Relaxed structures: SrTaIr2Al

One point defect at a time was put into SrTaIr2Al: Ir vacancy; Al-on-Ir antisite. The perfect cell has 25 atoms. Its lattice was held, and the atoms relaxed.

A neutral Ir vacancy in SrTaIr2Al (I-4m2), 25-atom cell, relaxed in r2SCAN (VASP):
24
Lattice="-2.1162 -6.3484 -5.619 -6.3484 2.1162 -5.619 2.1162 6.3484 -5.619" pbc="T T T"
Al -6.316 0.004 -13.983
Ta -4.232 2.116 -14.042
Ir -6.321 2.147 -12.557
Sr -4.149 -0.057 -11.252
Sr -4.315 4.289 -11.252
Ir -6.322 -2.115 -9.91
Ir -6.347 2.115 -9.918
Ir -2.117 2.117 -9.918
Ir -2.143 6.348 -9.91
Ir -2.116 -2.116 -9.653
Ta -6.288 0 -8.529
Al 0.013 2.064 -8.541
Ta -2.177 4.232 -8.529
Al -4.265 -2.12 -8.364
Ta -2.099 0.063 -8.363
Al -4.232 2.116 -8.449
Ir -4.294 0.027 -6.95
Ir -4.171 4.206 -6.95
Ir -4.26 -4.264 -6.938
Sr -2.116 -2.116 -5.642
Sr -2.064 2.182 -5.627
Sr 2.064 6.283 -5.627
Al -2.13 0.052 -2.922
Ta -0.017 2.053 -2.744

A neutral Ir vacancy in SrTaIr2Al (I-4m2), 25-atom cell, relaxed in PBEsol (VASP):
24
Lattice="-2.1044 -6.3133 -5.57 -6.3133 2.1044 -5.57 2.1044 6.3133 -5.57" pbc="T T T"
Al -6.282 0.003 -13.869
Ta -4.209 2.104 -13.922
Ir -6.29 2.133 -12.443
Sr -4.137 -0.049 -11.148
Sr -4.281 4.258 -11.148
Ir -6.291 -2.102 -9.833
Ir -6.31 2.106 -9.841
Ir -2.107 2.102 -9.841
Ir -2.127 6.311 -9.833
Ir -2.104 -2.104 -9.616
Ta -6.269 0.003 -8.444
Al -4.209 2.104 -8.373
Al 0.01 2.071 -8.444
Ta -2.149 4.206 -8.444
Al -4.24 -2.108 -8.299
Ta -2.092 0.052 -8.298
Ir -4.233 -4.237 -6.873
Ir -4.267 0.021 -6.882
Ir -4.15 4.188 -6.882
Sr -2.104 -2.104 -5.591
Sr -2.061 2.159 -5.572
Sr 2.061 6.259 -5.572
Al -2.114 0.034 -2.874
Ta -0.012 2.052 -2.728

A neutral Al-on-Ir antisite in SrTaIr2Al (I-4m2), 25-atom cell, relaxed in r2SCAN (VASP):
25
Lattice="-2.1162 -6.3484 -5.619 -6.3484 2.1162 -5.619 2.1162 6.3484 -5.619" pbc="T T T"
Al -6.345 0.003 -14.036
Ta -4.232 2.116 -14.036
Ir -6.338 2.119 -12.568
Sr -8.447 -4.221 -11.234
Sr -4.238 0.005 -11.246
Sr -4.227 4.227 -11.246
Ir -6.333 -2.131 -9.915
Ir -2.113 2.106 -9.927
Ir -2.131 6.364 -9.915
Ir -2.116 -2.116 -9.81
Ta -6.279 0.002 -8.492
Al -4.232 2.116 -8.461
Al 0.005 2.099 -8.474
Ta -2.185 4.23 -8.492
Al -4.236 -2.119 -8.417
Ta -2.107 0.015 -8.404
Ir -4.253 0.016 -6.955
Ir -4.212 4.217 -6.955
Ir -4.243 -4.235 -6.949
Al 0 4.232 -6.799
Sr -2.116 -2.116 -5.627
Sr -2.133 2.105 -5.615
Ir -0.003 0.01 -4.308
Al -2.121 0.017 -2.855
Ta -0.009 2.101 -2.785

A neutral Al-on-Ir antisite in SrTaIr2Al (I-4m2), 25-atom cell, relaxed in PBEsol (VASP):
25
Lattice="-2.1044 -6.3133 -5.57 -6.3133 2.1044 -5.57 2.1044 6.3133 -5.57" pbc="T T T"
Al -6.305 0.002 -13.909
Ta -4.209 2.104 -13.919
Ir -6.301 2.114 -12.452
Sr -8.401 -4.194 -11.131
Sr -4.217 0.008 -11.145
Sr -4.201 4.201 -11.145
Ir -2.101 2.089 -9.854
Ir -6.298 -2.12 -9.843
Ir -2.12 6.329 -9.843
Ir -2.104 -2.104 -9.723
Ta -6.254 0.005 -8.423
Al -4.209 2.104 -8.388
Al 0.005 2.096 -8.402
Ta -2.164 4.204 -8.423
Al -4.218 -2.106 -8.339
Ta -2.098 0.019 -8.327
Ir -4.221 -4.218 -6.882
Ir -4.237 0.019 -6.886
Ir -4.181 4.19 -6.886
Al 0 4.209 -6.721
Sr -2.104 -2.104 -5.585
Sr -2.121 2.089 -5.561
Ir -0.003 0.015 -4.284
Al -2.11 0.008 -2.832
Ta -0.006 2.085 -2.757
